Relaxed structures: ZnCd3Te4

One point defect at a time was put into ZnCd3Te4: Cd-on-Zn antisite; H interstitial; Li interstitial. The perfect cell has 32 atoms. Its lattice was held, and the atoms relaxed.

A neutral Cd-on-Zn antisite in ZnCd3Te4 (P-43m), 32-atom cell, relaxed in LDA:
{"group": "I-43m", "cell": {"a": 12.608}, "sites": [["Cd", "2a", 0, 0, 0], ["Cd", "24g", 0.0004, 0.2523, 0.2523], ["Te", "8c", 0.1265, 0.1265, 0.8735], ["Te", "24g", 0.1188, 0.1188, 0.3797], ["Zn", "6b", 0, 0, 0.5]]}

A neutral H interstitial in ZnCd3Te4 (P-43m), 32-atom cell, relaxed in LDA:
33
Lattice="6.304 6.304 -6.304 -6.304 6.304 6.304 6.304 -6.304 6.304" pbc="T T T"
H 5.512 3.988 -2.294
Te 4.513 5.1 -1.207
Cd 3.111 3.051 0.058
Te -1.461 1.487 1.463
Te 4.842 1.466 1.484
Te 1.511 4.769 1.508
Te 7.847 4.755 1.485
Cd 0.216 9.194 2.894
Cd 9.419 0.056 3.043
Cd 3.191 -0.031 3.126
Cd 0.012 3.122 3.138
Cd 6.316 3.135 3.123
Cd -3.114 6.251 3.125
Cd 3.186 6.262 3.119
Te 4.819 -1.547 4.755
Te 1.545 1.486 4.754
Te 7.818 1.506 4.766
Te -1.484 4.76 4.771
Te 4.822 4.77 4.76
Te 1.574 7.744 4.799
Zn 6.343 -0.064 6.237
Cd 3.191 -3.174 6.272
Cd -3.121 3.121 6.264
Cd 3.189 3.128 6.251
Zn 0.03 6.249 6.274
Zn 0.096 0.071 6.374
Te 4.787 1.402 7.705
Te -4.734 4.798 7.747
Te -1.494 1.526 7.828
Te 1.546 4.747 7.775
Cd 0.04 3.14 9.446
Te 1.549 1.471 11.051
Zn 0.031 -0.029 12.552

A neutral Li interstitial in ZnCd3Te4 (P-43m), 32-atom cell, relaxed in LDA:
{"group": "I-43m", "cell": {"a": 12.608}, "sites": [["Cd", "12d", 0, 0.25, 0.5], ["Cd", "12e", 0, 0, 0.2547], ["Li", "2a", 0, 0, 0], ["Te", "8c", 0.13, 0.13, 0.13], ["Te", "24g", 0.1292, 0.3692, 0.3692], ["Zn", "8c", 0.2478, 0.2478, 0.7522]]}
